Relaxed structures: C6H8N2O4S

In C6H8N2O4S, every N atom was replaced by P, As or Sb. Each began in the structure of C6H8N2O4S, and the atoms and the lattice relaxed within its symmetry.

C6H8N2O4S (P21/m), relaxed in rVV10 (doubtful: two programs disagree under rVV10):
{"group": "P2_1/m", "cell": {"a": 6.351, "b": 6.337, "c": 10.605, "beta": 90.77}, "sites": [["C", "2e", 0.021, 0.75, 0.9994], ["C", "2e", 0.0689, 0.25, 0.2433], ["C", "2e", 0.0971, 0.75, 0.8632], ["C", "2e", 0.2762, 0.25, 0.6825], ["C", "2e", 0.4592, 0.25, 0.7492], ["C", "2e", 0.4911, 0.75, 0.4825], ["H", "2e", 0.1182, 0.25, 0.7204], ["H", "2e", 0.1836, 0.25, 0.4839], ["H", "2e", 0.2555, 0.25, 0.0724], ["H", "2e", 0.2673, 0.75, 0.6202], ["H", "2e", 0.4606, 0.25, 0.3266], ["H", "2e", 0.4851, 0.25, 0.8501], ["H", "4f", 0.1995, 0.6113, 0.8521], ["N", "2e", 0.3045, 0.25, 0.5524], ["N", "2e", 0.4273, 0.75, 0.6009], ["O", "2e", 0.0037, 0.25, 0.3562], ["O", "2e", 0.1452, 0.75, 0.0893], ["O", "2e", 0.1868, 0.25, 0.9829], ["O", "2e", 0.2633, 0.25, 0.214], ["S", "2e", 0.3239, 0.75, 0.3506]]}

C6H8N2O4S (P21/m), relaxed in r2SCAN+D3(BJ) (doubtful: two programs disagree under rVV10):
{"group": "P2_1/m", "cell": {"a": 6.339, "b": 6.302, "c": 10.507, "beta": 90.49}, "sites": [["C", "2e", 0.0193, 0.75, 0.9994], ["C", "2e", 0.0679, 0.25, 0.2436], ["C", "2e", 0.0965, 0.75, 0.863], ["C", "2e", 0.2783, 0.25, 0.6815], ["C", "2e", 0.461, 0.25, 0.7474], ["C", "2e", 0.4913, 0.75, 0.4848], ["H", "2e", 0.1212, 0.25, 0.7206], ["H", "2e", 0.1852, 0.25, 0.4832], ["H", "2e", 0.2525, 0.25, 0.0739], ["H", "2e", 0.2694, 0.75, 0.6229], ["H", "2e", 0.4598, 0.25, 0.3246], ["H", "2e", 0.4872, 0.25, 0.8485], ["H", "4f", 0.1988, 0.6116, 0.8517], ["N", "2e", 0.3057, 0.25, 0.5511], ["N", "2e", 0.4284, 0.75, 0.6036], ["O", "2e", 0.0028, 0.25, 0.3563], ["O", "2e", 0.1416, 0.75, 0.0893], ["O", "2e", 0.1865, 0.25, 0.9839], ["O", "2e", 0.2606, 0.25, 0.2138], ["S", "2e", 0.3249, 0.75, 0.3539]]}

C6H8N2O4S (P21/m), relaxed in r2SCAN+D4:
{"group": "P2_1/m", "cell": {"a": 6.356, "b": 6.331, "c": 10.505, "beta": 90.59}, "sites": [["C", "2e", 0.0192, 0.75, 0.9996], ["C", "2e", 0.0676, 0.25, 0.2437], ["C", "2e", 0.0963, 0.75, 0.8633], ["C", "2e", 0.279, 0.25, 0.6808], ["C", "2e", 0.4611, 0.25, 0.7471], ["C", "2e", 0.4912, 0.75, 0.4851], ["H", "2e", 0.1224, 0.25, 0.7196], ["H", "2e", 0.186, 0.25, 0.4825], ["H", "2e", 0.2518, 0.25, 0.0742], ["H", "2e", 0.2698, 0.75, 0.6231], ["H", "2e", 0.4601, 0.25, 0.3242], ["H", "2e", 0.487, 0.25, 0.8481], ["H", "4f", 0.1983, 0.6122, 0.8521], ["N", "2e", 0.3064, 0.25, 0.5504], ["N", "2e", 0.4283, 0.75, 0.6039], ["O", "2e", 0.0025, 0.25, 0.3562], ["O", "2e", 0.1411, 0.75, 0.0897], ["O", "2e", 0.1861, 0.25, 0.984], ["O", "2e", 0.2598, 0.25, 0.214], ["S", "2e", 0.3254, 0.75, 0.354]]}

C6H8P2O4S (P21/m), unstable to distortion according to a learned potential, relaxed in rVV10 (doubtful: two programs disagree under rVV10):
{"group": "P2_1/m", "cell": {"a": 6.913, "b": 6.506, "c": 12.029, "beta": 98.48}, "sites": [["C", "2e", 0.1024, 0.25, 0.1389], ["C", "2e", 0.1991, 0.25, 0.0326], ["C", "2e", 0.2364, 0.25, 0.2505], ["C", "2e", 0.3301, 0.75, 0.3992], ["C", "2e", 0.3964, 0.25, 0.727], ["C", "2e", 0.4329, 0.75, 0.2002], ["H", "2e", 0.0219, 0.25, 0.5294], ["H", "2e", 0.2338, 0.25, 0.4094], ["H", "2e", 0.2562, 0.25, 0.7584], ["H", "2e", 0.2623, 0.75, 0.6168], ["H", "2e", 0.4189, 0.75, 0.1088], ["H", "2e", 0.446, 0.25, 0.1277], ["H", "4f", 0.0061, 0.1145, 0.1351], ["O", "2e", 0.0996, 0.25, 0.9395], ["O", "2e", 0.1379, 0.25, 0.3379], ["O", "2e", 0.395, 0.25, 0.0445], ["O", "2e", 0.417, 0.25, 0.2612], ["P", "2e", 0.18, 0.75, 0.5038], ["P", "2e", 0.4149, 0.25, 0.5811], ["S", "2e", 0.2188, 0.75, 0.2597]]}

C6H8P2O4S (P21/m), unstable to distortion according to a learned potential, relaxed in r2SCAN+D3(BJ) (doubtful: two programs disagree under rVV10):
{"group": "P2_1/m", "cell": {"a": 6.986, "b": 6.478, "c": 11.97, "beta": 98.45}, "sites": [["C", "2e", 0.1015, 0.25, 0.1416], ["C", "2e", 0.1965, 0.25, 0.0355], ["C", "2e", 0.2336, 0.25, 0.2527], ["C", "2e", 0.3294, 0.75, 0.3986], ["C", "2e", 0.3985, 0.25, 0.7249], ["C", "2e", 0.4347, 0.75, 0.2012], ["H", "2e", 0.019, 0.25, 0.5329], ["H", "2e", 0.233, 0.25, 0.4106], ["H", "2e", 0.257, 0.75, 0.6146], ["H", "2e", 0.2598, 0.25, 0.7554], ["H", "2e", 0.4226, 0.75, 0.11], ["H", "2e", 0.4367, 0.25, 0.1308], ["H", "4f", 0.0067, 0.1151, 0.138], ["O", "2e", 0.0989, 0.25, 0.9429], ["O", "2e", 0.1383, 0.25, 0.3399], ["O", "2e", 0.3878, 0.25, 0.0479], ["O", "2e", 0.4104, 0.25, 0.2628], ["P", "2e", 0.1789, 0.75, 0.5015], ["P", "2e", 0.4203, 0.25, 0.5801], ["S", "2e", 0.2239, 0.75, 0.2593]]}

C6H8P2O4S (P21/m), unstable to distortion according to a learned potential, relaxed in r2SCAN+D4:
{"group": "P2_1/m", "cell": {"a": 7.005, "b": 6.507, "c": 11.996, "beta": 98.46}, "sites": [["C", "2e", 0.1018, 0.25, 0.1415], ["C", "2e", 0.196, 0.25, 0.0354], ["C", "2e", 0.234, 0.25, 0.2522], ["C", "2e", 0.3292, 0.75, 0.3986], ["C", "2e", 0.3988, 0.25, 0.724], ["C", "2e", 0.4353, 0.75, 0.2019], ["H", "2e", 0.0189, 0.25, 0.5333], ["H", "2e", 0.2338, 0.25, 0.4097], ["H", "2e", 0.2562, 0.75, 0.6139], ["H", "2e", 0.2602, 0.25, 0.7542], ["H", "2e", 0.4237, 0.75, 0.111], ["H", "2e", 0.436, 0.25, 0.1302], ["H", "4f", 0.0073, 0.1157, 0.138], ["O", "2e", 0.0985, 0.25, 0.9431], ["O", "2e", 0.1392, 0.25, 0.3394], ["O", "2e", 0.3869, 0.25, 0.0475], ["O", "2e", 0.4102, 0.25, 0.2621], ["P", "2e", 0.1786, 0.75, 0.501], ["P", "2e", 0.4211, 0.25, 0.5797], ["S", "2e", 0.2247, 0.75, 0.2595]]}

C6H8As2O4S (P21/m), unstable to distortion according to a learned potential, relaxed in rVV10 (doubtful: two programs disagree under rVV10):
{"group": "P2_1/m", "cell": {"a": 7.38, "b": 6.502, "c": 11.997, "beta": 98.17}, "sites": [["As", "2e", 0.1733, 0.75, 0.5062], ["As", "2e", 0.4183, 0.25, 0.5826], ["C", "2e", 0.1057, 0.25, 0.135], ["C", "2e", 0.1947, 0.25, 0.0276], ["C", "2e", 0.2328, 0.25, 0.2458], ["C", "2e", 0.3252, 0.75, 0.3943], ["C", "2e", 0.4157, 0.25, 0.7417], ["C", "2e", 0.4193, 0.75, 0.1918], ["H", "2e", 0.0282, 0.25, 0.5289], ["H", "2e", 0.232, 0.25, 0.4045], ["H", "2e", 0.2548, 0.75, 0.6266], ["H", "2e", 0.2886, 0.25, 0.7785], ["H", "2e", 0.3988, 0.75, 0.1], ["H", "2e", 0.427, 0.25, 0.1209], ["H", "4f", 0.0158, 0.1144, 0.1322], ["O", "2e", 0.1001, 0.25, 0.935], ["O", "2e", 0.1411, 0.25, 0.3345], ["O", "2e", 0.3779, 0.25, 0.0379], ["O", "2e", 0.4014, 0.25, 0.2556], ["S", "2e", 0.2217, 0.75, 0.2557]]}

C6H8As2O4S (P21/m), unstable to distortion according to a learned potential, relaxed in r2SCAN+D3(BJ) (doubtful: two programs disagree under rVV10):
{"group": "P2_1/m", "cell": {"a": 7.444, "b": 6.496, "c": 11.909, "beta": 98.04}, "sites": [["As", "2e", 0.1748, 0.75, 0.5066], ["As", "2e", 0.4264, 0.25, 0.5847], ["C", "2e", 0.1067, 0.25, 0.1385], ["C", "2e", 0.1929, 0.25, 0.0304], ["C", "2e", 0.2331, 0.25, 0.2486], ["C", "2e", 0.3229, 0.75, 0.3947], ["C", "2e", 0.4117, 0.75, 0.1914], ["C", "2e", 0.4251, 0.25, 0.7427], ["H", "2e", 0.0218, 0.25, 0.5286], ["H", "2e", 0.2352, 0.25, 0.4067], ["H", "2e", 0.2547, 0.75, 0.6261], ["H", "2e", 0.3006, 0.25, 0.7803], ["H", "2e", 0.3901, 0.75, 0.0996], ["H", "2e", 0.4202, 0.25, 0.1228], ["H", "4f", 0.018, 0.1154, 0.1363], ["O", "2e", 0.0991, 0.25, 0.9385], ["O", "2e", 0.1452, 0.25, 0.3376], ["O", "2e", 0.3721, 0.25, 0.0401], ["O", "2e", 0.3985, 0.25, 0.2568], ["S", "2e", 0.2198, 0.75, 0.257]]}

C6H8As2O4S (P21/m), unstable to distortion according to a learned potential, relaxed in r2SCAN+D4:
{"group": "P2_1/m", "cell": {"a": 7.476, "b": 6.518, "c": 11.928, "beta": 98.02}, "sites": [["As", "2e", 0.1741, 0.75, 0.5054], ["As", "2e", 0.4275, 0.25, 0.5841], ["C", "2e", 0.108, 0.25, 0.1383], ["C", "2e", 0.1939, 0.25, 0.0303], ["C", "2e", 0.2337, 0.25, 0.2482], ["C", "2e", 0.3228, 0.75, 0.3942], ["C", "2e", 0.4135, 0.75, 0.1918], ["C", "2e", 0.4246, 0.25, 0.7417], ["H", "2e", 0.0218, 0.25, 0.5298], ["H", "2e", 0.2357, 0.25, 0.4061], ["H", "2e", 0.2531, 0.75, 0.6248], ["H", "2e", 0.3002, 0.25, 0.7788], ["H", "2e", 0.3932, 0.75, 0.1002], ["H", "2e", 0.4202, 0.25, 0.1226], ["H", "4f", 0.0197, 0.1159, 0.136], ["O", "2e", 0.1006, 0.25, 0.9386], ["O", "2e", 0.1461, 0.25, 0.3371], ["O", "2e", 0.3724, 0.25, 0.0401], ["O", "2e", 0.3984, 0.25, 0.2565], ["S", "2e", 0.2215, 0.75, 0.2565]]}
